Relaxed structures from a DFT study of Cr on B's site in BP (F-43m)

They can include metastable forms, forms that only their symmetry keeps from distorting, and reference structures, such as a clean host or a free molecule. Many lattices were held, and may come from another functional.

A supercell with the defect (31 B, 1 Cr and 32 P atoms, charge +1, net moment 2 μB), relaxed in r2SCAN:
64
Lattice="0 9.0641 0 -9.0641 0 0 0 0 9.0641" pbc="T T T"
B -4.532 0 0.004
Cr 0 0 0.004
B -2.3 2.3 0.016
B -4.532 4.532 0.004
B 0 4.532 0.004
B -6.764 6.764 0.016
P -3.407 1.133 1.138
P -5.647 3.417 1.14
P -1.133 3.407 1.138
P -3.417 5.647 1.14
P -7.931 5.657 1.138
P -5.657 7.931 1.138
P -7.799 1.265 1.269
P -1.265 7.799 1.269
B -2.3 0.011 2.305
B -4.531 2.267 2.272
B -0.011 2.3 2.305
B -6.797 4.533 2.272
B -2.267 4.531 2.272
B -9.053 6.764 2.305
B -4.533 6.797 2.272
B -6.764 9.053 2.305
P -5.647 1.135 3.421
P -1.133 1.133 3.412
P -7.929 3.417 3.421
P -3.399 3.399 3.404
P -1.135 5.647 3.421
P -5.665 5.665 3.404
P -7.931 7.931 3.412
P -3.417 7.929 3.421
B -4.532 0 4.537
B 0 0 4.537
B -6.797 2.267 4.537
B -2.267 2.267 4.536
B -4.532 4.532 4.536
B 0 4.532 4.537
B -6.797 6.797 4.536
B -2.267 6.797 4.537
P -7.931 1.133 5.661
P -3.417 1.135 5.652
P -5.665 3.399 5.669
P -1.135 3.417 5.652
P -7.929 5.647 5.652
P -3.399 5.665 5.669
P -5.647 7.929 5.652
P -1.133 7.931 5.661
B -6.764 0.011 6.768
B -9.053 2.301 6.768
B -4.533 2.267 6.801
B -6.797 4.531 6.801
B -2.267 4.533 6.801
B -4.531 6.797 6.801
B -0.011 6.763 6.768
B -2.301 9.053 6.768
P -1.265 1.265 7.804
P -7.799 7.799 7.804
P -5.657 1.133 7.935
P -7.931 3.407 7.935
P -3.417 3.417 7.933
P -5.647 5.647 7.933
P -1.133 5.657 7.935
P -3.407 7.931 7.935
B -6.763 2.301 9.057
B -2.301 6.764 9.057

A supercell with the defect (107 B, 1 Cr and 108 P atoms, charge +1, net moment 2 μB), relaxed in r2SCAN:
216
Lattice="0 13.5962 0 -13.5962 0 0 0 0 13.5962" pbc="T T T"
B -9.057 0 0
B -4.538 0 0
Cr 0 0 0
B -6.798 2.269 0
B -2.306 2.306 0.011
B -4.547 4.547 0.002
B 0 4.539 0
B -11.328 6.798 0
B -6.798 6.798 0
B -2.268 6.798 0
B -9.049 9.049 0.002
B 0 9.058 0
B -11.29 11.291 0.011
B -6.798 11.328 0
P -7.928 1.134 1.135
P -3.413 1.134 1.134
P -10.17 3.426 1.137
P -5.669 3.403 1.134
P -1.134 3.413 1.134
P -12.462 5.669 1.135
P -7.925 5.671 1.135
P -3.403 5.669 1.134
P -10.194 7.927 1.134
P -5.672 7.925 1.135
P -1.135 7.927 1.135
P -12.462 10.183 1.134
P -7.927 10.193 1.134
P -3.427 10.17 1.137
P -10.183 12.462 1.134
P -5.669 12.461 1.135
P -12.329 1.268 1.268
P -1.268 12.328 1.268
B -6.798 0 2.268
B -2.306 0.011 2.306
B -9.057 2.269 2.269
B -4.537 2.269 2.269
B -0.011 2.306 2.306
B -11.327 4.54 2.269
B -6.798 4.535 2.268
B -2.269 4.538 2.269
B -9.061 6.799 2.268
B -4.534 6.798 2.268
B 0 6.798 2.268
B -11.327 9.059 2.269
B -6.798 9.062 2.268
B -2.269 9.057 2.269
B -13.585 11.291 2.306
B -9.058 11.327 2.269
B -4.539 11.327 2.269
B -11.29 13.585 2.306
P -10.17 1.137 3.427
P -5.669 1.134 3.403
P -1.134 1.134 3.413
P -12.459 3.426 3.427
P -7.928 3.403 3.403
P -3.4 3.4 3.4
P -10.194 5.668 3.403
P -5.665 5.665 3.401
P -1.134 5.669 3.403
P -12.462 7.927 3.403
P -7.931 7.931 3.401
P -3.403 7.927 3.403
P -10.197 10.196 3.4
P -5.669 10.193 3.403
P -1.137 10.17 3.427
P -12.462 12.462 3.413
P -7.927 12.462 3.403
P -3.427 12.459 3.427
B -4.547 0.003 4.547
B 0 0 4.538
B -11.327 2.269 4.539
B -6.798 2.268 4.534
B -2.269 2.269 4.537
B -9.063 4.534 4.533
B -4.532 4.533 4.532
B -0.002 4.547 4.547
B -11.328 6.799 4.534
B -6.798 6.798 4.533
B -2.268 6.798 4.534
B -13.593 9.049 4.547
B -9.063 9.064 4.532
B -4.533 9.063 4.533
B -11.327 11.327 4.537
B -6.798 11.328 4.534
B -2.269 11.327 4.539
B -9.049 13.594 4.547
P -12.462 1.134 5.669
P -7.925 1.135 5.672
P -3.403 1.134 5.669
P -10.194 3.403 5.669
P -5.665 3.401 5.665
P -1.134 3.403 5.669
P -12.462 5.671 5.672
P -7.93 5.666 5.666
P -3.401 5.665 5.665
P -10.195 7.931 5.665
P -5.666 7.93 5.666
P -1.135 7.925 5.672
P -12.462 10.193 5.669
P -7.931 10.195 5.665
P -3.403 10.193 5.669
P -10.194 12.462 5.669
P -5.672 12.461 5.672
P -1.135 12.461 5.669
B -11.328 0 6.798
B -6.798 0 6.798
B -2.268 0 6.798
B -9.061 2.268 6.798
B -4.534 2.268 6.798
B 0 2.269 6.798
B -11.328 4.535 6.798
B -6.798 4.533 6.798
B -2.268 4.535 6.798
B -9.063 6.798 6.798
B -4.533 6.798 6.798
B 0 6.798 6.798
B -11.328 9.062 6.798
B -6.798 9.063 6.798
B -2.268 9.062 6.798
B -9.061 11.328 6.798
B -4.534 11.328 6.798
B 0 11.328 6.798
P -10.194 1.134 7.927
P -5.672 1.135 7.925
P -1.135 1.134 7.928
P -12.462 3.403 7.927
P -7.931 3.401 7.931
P -3.403 3.403 7.928
P -10.195 5.665 7.931
P -5.666 5.666 7.93
P -1.135 5.671 7.925
P -12.462 7.925 7.925
P -7.93 7.93 7.93
P -3.401 7.931 7.931
P -10.194 10.193 7.928
P -5.665 10.195 7.931
P -1.134 10.193 7.927
P -12.462 12.461 7.928
P -7.925 12.461 7.925
P -3.403 12.462 7.927
B -9.049 0.003 9.049
B -13.593 4.547 9.049
B -0.002 9.049 9.049
B -4.547 13.594 9.049
B 0 0 9.057
B -11.327 2.269 9.058
B -6.798 2.268 9.061
B -2.269 2.269 9.057
B -9.063 4.533 9.063
B -4.533 4.534 9.063
B -11.328 6.798 9.061
B -6.798 6.798 9.063
B -2.268 6.799 9.061
B -9.063 9.063 9.063
B -4.532 9.064 9.063
B -11.327 11.327 9.057
B -6.798 11.328 9.061
B -2.269 11.327 9.058
P -12.462 1.134 10.183
P -7.927 1.134 10.194
P -3.427 1.137 10.17
P -10.197 3.4 10.197
P -5.669 3.403 10.194
P -1.137 3.426 10.17
P -12.462 5.669 10.194
P -7.931 5.665 10.195
P -3.403 5.668 10.194
P -10.194 7.927 10.194
P -5.665 7.931 10.195
P -1.134 7.927 10.194
P -12.459 10.17 10.17
P -7.928 10.193 10.194
P -3.4 10.196 10.197
P -10.17 12.459 10.17
P -5.669 12.462 10.194
P -1.134 12.462 10.183
B -11.29 0.011 11.29
B -6.798 0 11.328
B -13.585 2.306 11.29
B -9.058 2.269 11.327
B -4.539 2.269 11.327
B -11.327 4.538 11.327
B -6.798 4.535 11.328
B -2.269 4.54 11.327
B -9.061 6.798 11.328
B -4.534 6.799 11.328
B 0 6.798 11.328
B -11.327 9.057 11.327
B -6.798 9.062 11.328
B -2.269 9.059 11.327
B -9.057 11.327 11.327
B -4.537 11.327 11.327
B -0.011 11.291 11.29
B -2.306 13.585 11.29
P -1.268 1.268 12.329
P -12.329 12.328 12.329
P -10.183 1.134 12.462
P -5.669 1.134 12.462
P -12.462 3.413 12.462
P -7.927 3.403 12.462
P -3.427 3.426 12.459
P -10.194 5.669 12.462
P -5.672 5.671 12.462
P -1.135 5.669 12.462
P -12.462 7.927 12.462
P -7.925 7.925 12.462
P -3.403 7.927 12.462
P -10.17 10.17 12.459
P -5.669 10.193 12.462
P -1.134 10.183 12.462
P -7.928 12.461 12.462
P -3.413 12.462 12.462
B -11.29 2.306 13.585
B -9.049 4.547 13.593
B -4.547 9.049 13.593
B -2.306 11.291 13.585

A supercell with the defect (31 B, 1 Cr and 32 P atoms, charge +1, net moment 2 μB), relaxed in HSE06 with r2SCAN's correction to the forces for the k-mesh:
64
Lattice="0 9.0329 0 -9.0329 0 0 0 0 9.0329" pbc="T T T"
Cr 0.001 0.001 -0.001
B -2.292 2.294 0.011
B -6.738 6.741 0.011
P -3.397 1.128 1.131
P -5.628 3.405 1.132
P -1.131 3.394 1.131
P -7.905 5.636 1.131
P -3.407 5.626 1.132
P -5.639 7.902 1.131
P -7.766 1.267 1.268
P -1.269 7.764 1.269
B -2.293 0.012 2.293
B -4.515 2.261 2.258
B -0.011 2.294 2.292
B -6.772 4.518 2.258
B -2.258 4.517 2.258
B -9.021 6.74 2.293
B -4.516 6.775 2.258
B -6.738 9.022 2.292
P -5.629 1.13 3.407
P -1.131 1.128 3.397
P -7.903 3.404 3.407
P -3.389 3.386 3.389
P -5.647 5.644 3.389
P -1.132 5.626 3.407
P -7.905 7.902 3.397
P -3.407 7.901 3.407
B -9.032 0.001 4.515
B -4.515 0.001 4.515
B -6.772 2.261 4.515
B -2.258 2.261 4.515
B -9.032 4.518 4.515
B -4.515 4.518 4.515
B -6.772 6.775 4.515
B -2.258 6.775 4.516
P -7.905 1.128 5.638
P -3.407 1.13 5.629
P -5.647 3.386 5.647
P -1.132 3.404 5.628
P -7.903 5.626 5.629
P -3.389 5.644 5.647
P -5.629 7.901 5.629
P -1.131 7.902 5.639
B -6.737 0.013 6.738
B -9.019 2.296 6.738
B -0.011 6.741 6.738
B -2.292 9.022 6.738
B -4.515 2.261 6.772
B -6.772 4.518 6.772
B -2.258 4.518 6.772
B -4.515 6.775 6.772
P -1.268 1.267 7.766
P -7.766 7.765 7.766
P -5.638 1.128 7.905
P -7.905 3.395 7.905
P -3.407 3.404 7.903
P -5.629 5.626 7.903
P -1.131 5.636 7.905
P -3.397 7.902 7.905
B -4.515 0.001 9.032
B -6.737 2.296 9.02
B -9.032 4.518 9.032
B -4.515 4.518 9.032
B -2.293 6.74 9.021

A supercell with the defect (31 B, 1 Cr and 32 P atoms, charge +1, net moment 2 μB), relaxed in PBEsol with r2SCAN's correction to the forces for the k-mesh:
64
Lattice="0 9.0421 0 -9.0421 0 0 0 0 9.0421" pbc="T T T"
B -2.293 2.296 0.013
B -6.746 6.749 0.013
P -3.401 1.129 1.132
P -5.636 3.406 1.135
P -1.132 3.398 1.132
P -7.913 5.641 1.132
P -3.409 5.633 1.135
P -5.644 7.911 1.132
P -7.784 1.258 1.262
P -1.259 7.783 1.259
B -2.292 0.015 2.292
B -4.519 2.263 2.26
B -0.012 2.296 2.293
B -6.779 4.523 2.26
B -2.26 4.522 2.26
B -9.027 6.75 2.292
B -4.52 6.782 2.26
B -6.746 9.03 2.293
P -5.635 1.132 3.41
P -1.132 1.129 3.401
P -7.91 3.407 3.41
P -3.392 3.39 3.392
P -5.653 5.65 3.392
P -1.135 5.633 3.409
P -7.913 7.91 3.401
P -3.409 7.907 3.409
B -9.041 0.001 4.52
B -4.52 0.001 4.52
B -6.779 2.263 4.52
B -2.26 2.263 4.519
B -9.041 4.522 4.52
B -4.52 4.522 4.52
B -6.78 6.782 4.519
B -2.26 6.782 4.52
P -7.913 1.129 5.644
P -3.41 1.132 5.635
P -1.135 3.406 5.636
P -7.91 5.633 5.635
P -5.636 7.907 5.636
P -1.132 7.911 5.644
P -5.653 3.389 5.653
P -3.392 5.65 5.652
B -6.747 0.015 6.747
B -9.027 2.295 6.747
B -0.013 6.749 6.746
B -2.293 9.03 6.746
B -4.52 2.263 6.779
B -6.779 4.522 6.779
B -2.26 4.523 6.779
B -4.52 6.782 6.779
P -1.262 1.257 7.785
P -7.785 7.78 7.785
P -5.644 1.129 7.913
P -7.913 3.398 7.913
P -3.41 3.407 7.91
P -5.635 5.633 7.91
P -1.132 5.641 7.913
P -3.401 7.91 7.913
Cr -9.039 0.003 9.039
B -4.52 0.001 9.041
B -6.747 2.296 9.028
B -9.041 4.522 9.041
B -4.52 4.522 9.041
B -2.293 6.75 9.027
